Relaxed structures: HfZrO4

In HfZrO4, one Hf atom in 5 was replaced by Sc or Ta. All runs used one cell of 30 atoms, in which the atoms and the lattice relaxed.

Sc substituting for Hf in HfZrO4 (I-4m2), 1 in 5, spin-polarized, relaxed in PBEsol:
{"group": "I-4", "cell": {"a": 8.946, "c": 10.538}, "sites": [["Hf", "8g", 0.1007, 0.2996, 0.5002], ["O", "4e", 0, 0, 0.2033], ["O", "4f", 0, 0.5, 0.0461], ["O", "8g", 0.099, 0.2995, 0.7018], ["O", "8g", 0.0999, 0.3003, 0.2986], ["O", "8g", 0.1002, 0.8004, 0.5463], ["O", "8g", 0.1012, 0.7983, 0.9535], ["Sc", "2a", 0, 0, 0], ["Zr", "2c", 0, 0.5, 0.25], ["Zr", "8g", 0.0993, 0.8019, 0.7524]]}

Ta substituting for Hf in HfZrO4 (I-4m2), 1 in 5, relaxed in PBEsol:
{"group": "I-4", "cell": {"a": 8.939, "c": 10.475}, "sites": [["Hf", "8g", 0.101, 0.3004, 0.4992], ["O", "4e", 0, 0, 0.1937], ["O", "4f", 0, 0.5, 0.0457], ["O", "8g", 0.097, 0.8047, 0.9585], ["O", "8g", 0.0987, 0.7995, 0.5463], ["O", "8g", 0.0993, 0.2985, 0.2978], ["O", "8g", 0.1021, 0.3009, 0.7005], ["Ta", "2a", 0, 0, 0], ["Zr", "2c", 0, 0.5, 0.25], ["Zr", "8g", 0.0993, 0.7995, 0.7494]]}
